Relaxed structures: CsRbOsO4

In CsRbOsO4, every Rb atom was replaced by Li, Na or K. Each began in the structure of CsRbOsO4, and the atoms and the lattice relaxed within its symmetry.

CsRbOsO4 (I-4), relaxed in PBEsol (VASP):
{"group": "I-4", "cell": {"a": 6.631, "c": 8.381}, "sites": [["Cs", "2a", 0, 0, 0], ["O", "8g", 0.169, 0.6945, 0.3133], ["Os", "2c", 0, 0.5, 0.25], ["Rb", "2b", 0, 0, 0.5]]}

CsRbOsO4 (I-4), relaxed in vdW-DF3-opt1 (Quantum ESPRESSO):
{"group": "I-4", "cell": {"a": 6.604, "c": 8.168}, "sites": [["Cs", "2a", 0, 0, 0], ["O", "8g", 0.1717, 0.6953, 0.3107], ["Os", "2c", 0, 0.5, 0.25], ["Rb", "2b", 0, 0, 0.5]]}

CsRbOsO4 (I-4), relaxed in SOGGA11-X (VASP):
{"group": "I-4", "cell": {"a": 6.781, "c": 8.369}, "sites": [["Cs", "2a", 0, 0, 0], ["O", "8g", 0.1584, 0.6883, 0.3235], ["Os", "2c", 0, 0.5, 0.25], ["Rb", "2b", 0, 0, 0.5]]}

CsRbOsO4 (I-4), relaxed in BLYP (SIESTA):
{"group": "I-4", "cell": {"a": 6.808, "c": 8.704}, "sites": [["Cs", "2a", 0, 0, 0], ["O", "8g", 0.1646, 0.6937, 0.3117], ["Os", "2c", 0, 0.5, 0.25], ["Rb", "2b", 0, 0, 0.5]]}

CsLiOsO4 (I-4), relaxed in vdW-DF3-opt1 (Quantum ESPRESSO):
{"group": "I-4", "cell": {"a": 6.089, "c": 7.716}, "sites": [["Cs", "2a", 0, 0, 0], ["Li", "2b", 0, 0, 0.5], ["O", "8g", 0.0912, 0.7594, 0.3316], ["Os", "2c", 0, 0.5, 0.25]]}

CsLiOsO4 (I-4), relaxed in HSE06 (VASP):
{"group": "I-4", "cell": {"a": 6.235, "c": 7.84}, "sites": [["Cs", "2a", 0, 0, 0], ["Li", "2b", 0, 0, 0.5], ["O", "8g", 0.067, 0.7562, 0.335], ["Os", "2c", 0, 0.5, 0.25]]}

CsLiOsO4 (I-4), relaxed in SOGGA11-X (VASP):
{"group": "I-4", "cell": {"a": 6.169, "c": 7.812}, "sites": [["Cs", "2a", 0, 0, 0], ["Li", "2b", 0, 0, 0.5], ["O", "8g", 0.0722, 0.7552, 0.3404], ["Os", "2c", 0, 0.5, 0.25]]}

CsLiOsO4 (I-4), relaxed in BLYP (SIESTA):
{"group": "I-4", "cell": {"a": 6.399, "c": 7.982}, "sites": [["Cs", "2a", 0, 0, 0], ["Li", "2b", 0, 0, 0.5], ["O", "8g", 0.0638, 0.7574, 0.3299], ["Os", "2c", 0, 0.5, 0.25]]}

CsNaOsO4 (I-4), relaxed in PBEsol (VASP):
{"group": "I-4", "cell": {"a": 6.343, "c": 8.009}, "sites": [["Cs", "2a", 0, 0, 0], ["Na", "2b", 0, 0, 0.5], ["O", "8g", 0.1221, 0.7376, 0.3217], ["Os", "2c", 0, 0.5, 0.25]]}

CsNaOsO4 (I-4), relaxed in vdW-DF3-opt1 (Quantum ESPRESSO):
{"group": "I-4", "cell": {"a": 6.296, "c": 7.919}, "sites": [["Cs", "2a", 0, 0, 0], ["Na", "2b", 0, 0, 0.5], ["O", "8g", 0.1284, 0.7367, 0.3211], ["Os", "2c", 0, 0.5, 0.25]]}

CsNaOsO4 (I-4), relaxed in SOGGA11-X (VASP):
{"group": "I-4", "cell": {"a": 6.435, "c": 7.998}, "sites": [["Cs", "2a", 0, 0, 0], ["Na", "2b", 0, 0, 0.5], ["O", "8g", 0.1143, 0.7306, 0.3312], ["Os", "2c", 0, 0.5, 0.25]]}

CsNaOsO4 (I-4), relaxed in BLYP (SIESTA):
{"group": "I-4", "cell": {"a": 6.546, "c": 8.242}, "sites": [["Cs", "2a", 0, 0, 0], ["Na", "2b", 0, 0, 0.5], ["O", "8g", 0.1098, 0.7377, 0.3211], ["Os", "2c", 0, 0.5, 0.25]]}

CsKOsO4 (I-4), relaxed in PBEsol (VASP):
{"group": "I-4", "cell": {"a": 6.532, "c": 8.261}, "sites": [["Cs", "2a", 0, 0, 0], ["K", "2b", 0, 0, 0.5], ["O", "8g", 0.1575, 0.7083, 0.3154], ["Os", "2c", 0, 0.5, 0.25]]}

CsKOsO4 (I-4), relaxed in vdW-DF3-opt1 (Quantum ESPRESSO):
{"group": "I-4", "cell": {"a": 6.492, "c": 8.057}, "sites": [["Cs", "2a", 0, 0, 0], ["K", "2b", 0, 0, 0.5], ["O", "8g", 0.1615, 0.7085, 0.3133], ["Os", "2c", 0, 0.5, 0.25]]}

CsKOsO4 (I-4), relaxed in r2SCAN (VASP):
{"group": "I-4", "cell": {"a": 6.605, "c": 8.232}, "sites": [["Cs", "2a", 0, 0, 0], ["K", "2b", 0, 0, 0.5], ["O", "8g", 0.1544, 0.7061, 0.316], ["Os", "2c", 0, 0.5, 0.25]]}

CsKOsO4 (I-4), relaxed in HSE06 (VASP):
{"group": "I-4", "cell": {"a": 6.647, "c": 8.415}, "sites": [["Cs", "2a", 0, 0, 0], ["K", "2b", 0, 0, 0.5], ["O", "8g", 0.1493, 0.7035, 0.3201], ["Os", "2c", 0, 0.5, 0.25]]}

CsKOsO4 (I-4), relaxed in SOGGA11-X (VASP):
{"group": "I-4", "cell": {"a": 6.671, "c": 8.259}, "sites": [["Cs", "2a", 0, 0, 0], ["K", "2b", 0, 0, 0.5], ["O", "8g", 0.1467, 0.7021, 0.3254], ["Os", "2c", 0, 0.5, 0.25]]}

CsKOsO4 (I-4), relaxed in BLYP (SIESTA):
{"group": "I-4", "cell": {"a": 6.711, "c": 8.55}, "sites": [["Cs", "2a", 0, 0, 0], ["K", "2b", 0, 0, 0.5], ["O", "8g", 0.1505, 0.7087, 0.3141], ["Os", "2c", 0, 0.5, 0.25]]}

CsKOsO4 (I-4), held on the lattice of CsRbOsO4, relaxed in PBEsol (VASP):
{"group": "I-4", "cell": {"a": 6.628, "c": 8.38}, "sites": [["Cs", "2a", 0, 0, 0], ["K", "2b", 0, 0, 0.5], ["O", "8g", 0.1521, 0.707, 0.3162], ["Os", "2c", 0, 0.5, 0.25]]}

CsKOsO4 (I-4), held on the lattice of CsRbOsO4, relaxed in vdW-DF3-opt1 (Quantum ESPRESSO):
{"group": "I-4", "cell": {"a": 6.602, "c": 8.168}, "sites": [["Cs", "2a", 0, 0, 0], ["K", "2b", 0, 0, 0.5], ["O", "8g", 0.1557, 0.7064, 0.3149], ["Os", "2c", 0, 0.5, 0.25]]}

CsKOsO4 (I-4), held on the lattice of CsRbOsO4, relaxed in r2SCAN (VASP):
{"group": "I-4", "cell": {"a": 6.712, "c": 8.356}, "sites": [["Cs", "2a", 0, 0, 0], ["K", "2b", 0, 0, 0.5], ["O", "8g", 0.1484, 0.7047, 0.3171], ["Os", "2c", 0, 0.5, 0.25]]}

CsKOsO4 (I-4), held on the lattice of CsRbOsO4, relaxed in HSE06 (VASP):
{"group": "I-4", "cell": {"a": 6.757, "c": 8.538}, "sites": [["Cs", "2a", 0, 0, 0], ["K", "2b", 0, 0, 0.5], ["O", "8g", 0.1431, 0.7023, 0.3206], ["Os", "2c", 0, 0.5, 0.25]]}

CsKOsO4 (I-4), held on the lattice of CsRbOsO4, relaxed in SOGGA11-X (VASP):
{"group": "I-4", "cell": {"a": 6.779, "c": 8.377}, "sites": [["Cs", "2a", 0, 0, 0], ["K", "2b", 0, 0, 0.5], ["O", "8g", 0.1408, 0.7008, 0.3261], ["Os", "2c", 0, 0.5, 0.25]]}

CsKOsO4 (I-4), held on the lattice of CsRbOsO4, relaxed in BLYP (SIESTA):
{"group": "I-4", "cell": {"a": 6.813, "c": 8.696}, "sites": [["Cs", "2a", 0, 0, 0], ["K", "2b", 0, 0, 0.5], ["O", "8g", 0.1437, 0.7082, 0.3146], ["Os", "2c", 0, 0.5, 0.25]]}
